Relaxed structures: BaSr3Co2Pd2N2

Biaxial strain was applied to BaSr3Co2Pd2N2 in the (010) plane. Positive strain is tensile. Indices refer to the conventional cell of the ordered crystal (Fmmm). On the tetragonal axes of the simpler crystal in which Ba and Sr aren't told apart, (010) is of the type {100}. The atoms and the rest of the lattice relaxed, so that the only stress is the imposed one.

BaSr3Co2Pd2N2 (Fmmm), relaxed in r2SCAN+SOC:
{"group": "Fmmm", "cell": {"a": 6.975, "b": 10.805, "c": 11.064}, "sites": [["Ba", "4b", 0, 0, 0.5], ["Co", "8d", 0.25, 0, 0.25], ["N", "8i", 0, 0, 0.2444], ["Pd", "8e", 0.25, 0.25, 0], ["Sr", "4a", 0, 0, 0], ["Sr", "8c", 0, 0.25, 0.25]]}

BaSr3Co2Pd2N2 (Fmmm), relaxed in HSE06:
{"group": "Fmmm", "cell": {"a": 6.958, "b": 10.843, "c": 11.092}, "sites": [["Ba", "4b", 0, 0, 0.5], ["Co", "8d", 0.25, 0, 0.25], ["N", "8i", 0, 0, 0.2451], ["Pd", "8e", 0.25, 0.25, 0], ["Sr", "4a", 0, 0, 0], ["Sr", "8c", 0, 0.25, 0.25]]}

BaSr3Co2Pd2N2 (Fmmm), -0.5% biaxial strain in the (010) plane, relaxed in r2SCAN:
{"group": "Fmmm", "cell": {"a": 6.94, "b": 10.834, "c": 11.01}, "sites": [["Ba", "4a", 0, 0, 0], ["Co", "8d", 0.25, 0, 0.25], ["N", "8i", 0, 0, 0.2558], ["Pd", "8e", 0.25, 0.25, 0], ["Sr", "4b", 0, 0, 0.5], ["Sr", "8c", 0, 0.25, 0.25]]}

BaSr3Co2Pd2N2 (Fmmm), -0.5% biaxial strain in the (010) plane, relaxed in PBEsol:
{"group": "Fmmm", "cell": {"a": 6.908, "b": 10.685, "c": 10.859}, "sites": [["Ba", "4a", 0, 0, 0], ["Co", "8d", 0.25, 0, 0.25], ["N", "8i", 0, 0, 0.2558], ["Pd", "8e", 0.25, 0.25, 0], ["Sr", "4b", 0, 0, 0.5], ["Sr", "8c", 0, 0.25, 0.25]]}

BaSr3Co2Pd2N2 (Fmmm), -0.5% biaxial strain in the (010) plane, relaxed in r2SCAN+SOC:
{"group": "Fmmm", "cell": {"a": 6.94, "b": 10.835, "c": 11.009}, "sites": [["Ba", "4a", 0, 0, 0], ["Co", "8d", 0.25, 0, 0.25], ["N", "8i", 0, 0, 0.2558], ["Pd", "8e", 0.25, 0.25, 0], ["Sr", "4b", 0, 0, 0.5], ["Sr", "8c", 0, 0.25, 0.25]]}

BaSr3Co2Pd2N2 (Fmmm), -0.5% biaxial strain in the (010) plane, relaxed in HSE06:
{"group": "Fmmm", "cell": {"a": 6.923, "b": 10.873, "c": 11.037}, "sites": [["Ba", "4b", 0, 0, 0.5], ["Co", "8d", 0.25, 0, 0.25], ["N", "8i", 0, 0, 0.2448], ["Pd", "8e", 0.25, 0.25, 0], ["Sr", "4a", 0, 0, 0], ["Sr", "8c", 0, 0.25, 0.25]]}

BaSr3Co2Pd2N2 (Fmmm), +0.5% biaxial strain in the (010) plane, relaxed in r2SCAN:
{"group": "Fmmm", "cell": {"a": 7.01, "b": 10.774, "c": 11.121}, "sites": [["Ba", "4b", 0, 0, 0.5], ["Co", "8d", 0.25, 0, 0.25], ["N", "8i", 0, 0, 0.2446], ["Pd", "8e", 0.25, 0.25, 0], ["Sr", "4a", 0, 0, 0], ["Sr", "8c", 0, 0.25, 0.25]]}

BaSr3Co2Pd2N2 (Fmmm), +0.5% biaxial strain in the (010) plane, relaxed in PBEsol:
{"group": "Fmmm", "cell": {"a": 6.978, "b": 10.629, "c": 10.968}, "sites": [["Ba", "4a", 0, 0, 0], ["Co", "8d", 0.25, 0, 0.25], ["N", "8i", 0, 0, 0.2554], ["Pd", "8e", 0.25, 0.25, 0], ["Sr", "4b", 0, 0, 0.5], ["Sr", "8c", 0, 0.25, 0.25]]}

BaSr3Co2Pd2N2 (Fmmm), +0.5% biaxial strain in the (010) plane, relaxed in r2SCAN+SOC:
{"group": "Fmmm", "cell": {"a": 7.01, "b": 10.776, "c": 11.12}, "sites": [["Ba", "4a", 0, 0, 0], ["Co", "8d", 0.25, 0, 0.25], ["N", "8i", 0, 0, 0.2553], ["Pd", "8e", 0.25, 0.25, 0], ["Sr", "4b", 0, 0, 0.5], ["Sr", "8c", 0, 0.25, 0.25]]}

BaSr3Co2Pd2N2 (Fmmm), +0.5% biaxial strain in the (010) plane, relaxed in HSE06:
{"group": "Fmmm", "cell": {"a": 6.993, "b": 10.813, "c": 11.148}, "sites": [["Ba", "4a", 0, 0, 0], ["Co", "8d", 0.25, 0, 0.25], ["N", "8i", 0, 0, 0.2547], ["Pd", "8e", 0.25, 0.25, 0], ["Sr", "4b", 0, 0, 0.5], ["Sr", "8c", 0, 0.25, 0.25]]}

BaSr3Co2Pd2N2 (Fmmm), +1% biaxial strain in the (010) plane, relaxed in r2SCAN:
{"group": "Fmmm", "cell": {"a": 7.045, "b": 10.745, "c": 11.176}, "sites": [["Ba", "4b", 0, 0, 0.5], ["Co", "8d", 0.25, 0, 0.25], ["N", "8i", 0, 0, 0.2448], ["Pd", "8e", 0.25, 0.25, 0], ["Sr", "4a", 0, 0, 0], ["Sr", "8c", 0, 0.25, 0.25]]}

BaSr3Co2Pd2N2 (Fmmm), +1% biaxial strain in the (010) plane, relaxed in PBEsol:
{"group": "Fmmm", "cell": {"a": 7.012, "b": 10.601, "c": 11.022}, "sites": [["Ba", "4a", 0, 0, 0], ["Co", "8d", 0.25, 0, 0.25], ["N", "8i", 0, 0, 0.2551], ["Pd", "8e", 0.25, 0.25, 0], ["Sr", "4b", 0, 0, 0.5], ["Sr", "8c", 0, 0.25, 0.25]]}

BaSr3Co2Pd2N2 (Fmmm), +1% biaxial strain in the (010) plane, relaxed in r2SCAN+SOC:
{"group": "Fmmm", "cell": {"a": 7.045, "b": 10.747, "c": 11.175}, "sites": [["Ba", "4b", 0, 0, 0.5], ["Co", "8d", 0.25, 0, 0.25], ["N", "8i", 0, 0, 0.2449], ["Pd", "8e", 0.25, 0.25, 0], ["Sr", "4a", 0, 0, 0], ["Sr", "8c", 0, 0.25, 0.25]]}

BaSr3Co2Pd2N2 (Fmmm), +1% biaxial strain in the (010) plane, relaxed in HSE06:
{"group": "Fmmm", "cell": {"a": 7.028, "b": 10.784, "c": 11.203}, "sites": [["Ba", "4b", 0, 0, 0.5], ["Co", "8d", 0.25, 0, 0.25], ["N", "8i", 0, 0, 0.2455], ["Pd", "8e", 0.25, 0.25, 0], ["Sr", "4a", 0, 0, 0], ["Sr", "8c", 0, 0.25, 0.25]]}

BaSr3Co2Pd2N2 (Fmmm), +1% biaxial strain in the (010) plane, other dimensions held, relaxed in r2SCAN:
{"group": "Fmmm", "cell": {"a": 7.045, "b": 10.804, "c": 11.176}, "sites": [["Ba", "4b", 0, 0, 0.5], ["Co", "8d", 0.25, 0, 0.25], ["N", "8i", 0, 0, 0.2448], ["Pd", "8e", 0.25, 0.25, 0], ["Sr", "4a", 0, 0, 0], ["Sr", "8c", 0, 0.25, 0.25]]}

BaSr3Co2Pd2N2 (Fmmm), +1% biaxial strain in the (010) plane, other dimensions held, relaxed in PBEsol:
{"group": "Fmmm", "cell": {"a": 7.012, "b": 10.657, "c": 11.022}, "sites": [["Ba", "4a", 0, 0, 0], ["Co", "8d", 0.25, 0, 0.25], ["N", "8i", 0, 0, 0.2551], ["Pd", "8e", 0.25, 0.25, 0], ["Sr", "4b", 0, 0, 0.5], ["Sr", "8c", 0, 0.25, 0.25]]}

BaSr3Co2Pd2N2 (Fmmm), +1% biaxial strain in the (010) plane, other dimensions held, relaxed in r2SCAN+SOC:
{"group": "Fmmm", "cell": {"a": 7.045, "b": 10.805, "c": 11.175}, "sites": [["Ba", "4b", 0, 0, 0.5], ["Co", "8d", 0.25, 0, 0.25], ["N", "8i", 0, 0, 0.2449], ["Pd", "8e", 0.25, 0.25, 0], ["Sr", "4a", 0, 0, 0], ["Sr", "8c", 0, 0.25, 0.25]]}

BaSr3Co2Pd2N2 (Fmmm), +1% biaxial strain in the (010) plane, other dimensions held, relaxed in HSE06:
{"group": "Fmmm", "cell": {"a": 7.028, "b": 10.843, "c": 11.203}, "sites": [["Ba", "4b", 0, 0, 0.5], ["Co", "8d", 0.25, 0, 0.25], ["N", "8i", 0, 0, 0.2455], ["Pd", "8e", 0.25, 0.25, 0], ["Sr", "4a", 0, 0, 0], ["Sr", "8c", 0, 0.25, 0.25]]}
